Computed properties of WTaS4 (P-3m1)

This crystal was built from WReS4 (P-3m1; itself made from WS2 by substitution) by replacing Re by Ta.

How was it computed?
Structure relaxed by PBE+D3(BJ) in our DFT code.

Computing times, on virtual CPUs of a shared Intel Xeon (Granite Rapids) server
Method | k-points | One run
PBE+D3(BJ) (our DFT code) | 11×11×1 | 29 s on 1 CPU
r2SCAN (VASP) | 11×11×1 | not given
HSE06 (VASP) | 6×6×1 | not given
One run is the wall time to compute the 12-atom cell from scratch, at fixed geometry with those k-points, plus any analysis of its bands, orbitals and charges, which differs between methods.

The density of states is a broadened average over interpolated bands, and can be 20% or more from the value at the Fermi level itself. The formation energy's elemental references include the S8 molecule.

Where are the atoms?
{"space_group": "P-3m1 (No. 164)", "abc_angstrom": [3.228, 3.228, 24.09], "angles": [90, 90, 120], "sites": [["S", "2d", 0.3333, 0.6667, 0.3087], ["S", "2d", 0.6667, 0.3333, 0.0604], ["S", "2d", 0.3333, 0.6667, 0.4407], ["S", "2d", 0.6667, 0.3333, 0.1888], ["W", "2d", 0.3333, 0.6667, 0.1245], ["Ta", "2d", 0.6667, 0.3333, 0.3748]]}

What is known of its stability?
At 0 K, PBE+D3(BJ) finds no imaginary vibration at the zone centre.

What does the calculation predict?
Formation energy (eV/atom): PBE+D3(BJ) gives −1.056
Volume per atom (Å³): PBE+D3(BJ) gives 18.12
Bulk modulus (GPa): PBE+D3(BJ) gives 62
Density of states within 0.4 eV of E_F (states/eV per atom): PBE+D3(BJ) gives 0.31
Shear modulus (GPa): PBE+D3(BJ) gives 38
Highest phonon at Γ (cm⁻¹): PBE+D3(BJ) gives 420

It has no band gap in PBE+D3(BJ), and the states at the Fermi level are mainly Ta d and S p.